Computed properties of PdCu3As2 (P-4m2)

PdCu3As2 was modelled from PtCu3As2 (P-4m2; itself made from Cu2As by substitution) by replacing Pt by Pd.

Method
LDA: plane-wave DFT (GPAW), gave the structure
MACE-MPA-0: machine-learned potential, relaxed for itself

Computing times, on virtual CPUs of a shared server
Method | k-points | One run
LDA (GPAW) | 10×10×7 | 2.8 min on 2 CPUs
SCAN (VASP) | 10×10×7 | not given
MACE-MPA-0 | n/a | under 1 s on 1 CPU
One run is the wall time to compute the 6-atom cell from scratch, at fixed geometry with those k-points, plus any analysis of its bands, orbitals and charges, which differs between methods.

The density of states is a broadened average over interpolated bands, and can be 20% or more from the value at the Fermi level itself.

Structure
The crystal is tetragonal (P-4m2). Its primitive cell in fractional coordinates:
a, b, c = 3.765, 3.765, 5.907 Å; α, β, γ = 90°, 90°, 90°
Cu 0.5 0.5 0
Cu 0.5 0 0.3036
Cu 0 0.5 0.6964
As 0.5 0 0.7048
As 0 0.5 0.2952
Pd 0 0 0

Properties
Method | Formation energy (eV/atom) | Volume per atom (Å³) | Bulk modulus (GPa) | Density of states at E_F (states/eV per atom)
LDA | −0.064 | 13.96 | n/a | 0.34
MACE-MPA-0 | −0.065 | 15.00 | 109 | n/a

It has no band gap in LDA, and the states at the Fermi level are mainly Cu d, Pd d and As p.

Stability
At 0 K, MACE-MPA-0 finds no imaginary vibration in a supercell of 48 atoms.